Computed properties of BaSrCa2Sn2 (Pmn21)

The starting structure is that of SrCaSn (Pnma), with half of the Sr replaced by Ba in one ordered arrangement.

Method
Structure relaxed by PBEsol in the program VASP. Also run on that structure: the hybrid HSE06@PBE (GPAW). Relaxed separately: the machine-learned potential PET-OMAD-S.

Computing times, on virtual CPUs of a shared server
Method | k-points | One run
PBEsol (VASP) | 5×3×3 | not given
HSE06@PBE (GPAW) | 3×2×2 | 4.4 min on 4 CPUs
PET-OMAD-S | n/a | under 1 s on 1 CPU
One run is the wall time to compute the 12-atom cell from scratch, at fixed geometry with those k-points, plus any analysis of its bands, orbitals and charges, which differs between methods.

Structure
The crystal is orthorhombic (Pmn21). Its primitive cell in extended XYZ format, in Å:
12
Lattice="0 5.1898 0 0 0 8.5249 9.55 0 0" pbc="T T T"
Ca 8.872 0 7.627
Ca 0.687 2.595 5.104
Ca 5.462 0 3.421
Ca 4.097 2.595 0.898
Sr 3.017 0 6.588
Sr 7.792 2.595 1.936
Sn 5.813 0 0.212
Sn 3.74 2.595 4.137
Sn 8.515 0 4.388
Sn 1.038 2.595 8.313
Ba 6.521 2.595 6.24
Ba 1.746 0 2.285

Stability
At 0 K, PET-OMAD-S finds no imaginary vibration in a supercell of 48 atoms.

Properties
Band gap (eV): PBEsol gives 0.24, HSE06@PBE gives 0.52
Formation energy (eV/atom): PBEsol gives −0.716, PET-OMAD-S gives −0.709
Volume per atom (Å³): PBEsol gives 35.21, PET-OMAD-S gives 35.10
Bulk modulus (GPa): PET-OMAD-S gives 28

The PBEsol gap is so narrow that the bands may be crossed or inverted.